Relaxed structures: Zr4Pt7Ge6

Hydrostatic pressure was applied to Zr4Pt7Ge6. The atoms and the lattice relaxed at each pressure.

Zr4Pt7Ge6 (Im-3m), unstable to distortion according to a learned potential, relaxed in PBEsol (VASP):
{"group": "Im-3m", "cell": {"a": 8.265}, "sites": [["Ge", "12e", 0, 0, 0.3108], ["Pt", "2a", 0, 0, 0], ["Pt", "12d", 0, 0.25, 0.5], ["Zr", "8c", 0.25, 0.25, 0.25]]}

Zr4Pt7Ge6 (Im-3m), at 2.5 GPa, relaxed in r2SCAN (VASP):
{"group": "Im-3m", "cell": {"a": 8.279}, "sites": [["Ge", "12e", 0, 0, 0.3114], ["Pt", "2a", 0, 0, 0], ["Pt", "12d", 0, 0.25, 0.5], ["Zr", "8c", 0.25, 0.25, 0.25]]}

Zr4Pt7Ge6 (Im-3m), at 2.5 GPa, relaxed in PBEsol (VASP):
{"group": "Im-3m", "cell": {"a": 8.229}, "sites": [["Ge", "12e", 0, 0, 0.3103], ["Pt", "2a", 0, 0, 0], ["Pt", "12d", 0, 0.25, 0.5], ["Zr", "8c", 0.25, 0.25, 0.25]]}

Zr4Pt7Ge6 (Im-3m), at 5 GPa, relaxed in r2SCAN (VASP):
{"group": "Im-3m", "cell": {"a": 8.244}, "sites": [["Ge", "12e", 0, 0, 0.311], ["Pt", "2a", 0, 0, 0], ["Pt", "12d", 0, 0.25, 0.5], ["Zr", "8c", 0.25, 0.25, 0.25]]}

Zr4Pt7Ge6 (Im-3m), at 5 GPa, relaxed in PBEsol (VASP):
{"group": "Im-3m", "cell": {"a": 8.195}, "sites": [["Ge", "12e", 0, 0, 0.3099], ["Pt", "2a", 0, 0, 0], ["Pt", "12d", 0, 0.25, 0.5], ["Zr", "8c", 0.25, 0.25, 0.25]]}

Zr4Pt7Ge6 (Im-3m), at 10 GPa, relaxed in r2SCAN (VASP):
{"group": "Im-3m", "cell": {"a": 8.18}, "sites": [["Ge", "12e", 0, 0, 0.3102], ["Pt", "2a", 0, 0, 0], ["Pt", "12d", 0, 0.25, 0.5], ["Zr", "8c", 0.25, 0.25, 0.25]]}

Zr4Pt7Ge6 (Im-3m), at 10 GPa, relaxed in PBEsol (VASP):
{"group": "Im-3m", "cell": {"a": 8.132}, "sites": [["Ge", "12e", 0, 0, 0.3092], ["Pt", "2a", 0, 0, 0], ["Pt", "12d", 0, 0.25, 0.5], ["Zr", "8c", 0.25, 0.25, 0.25]]}
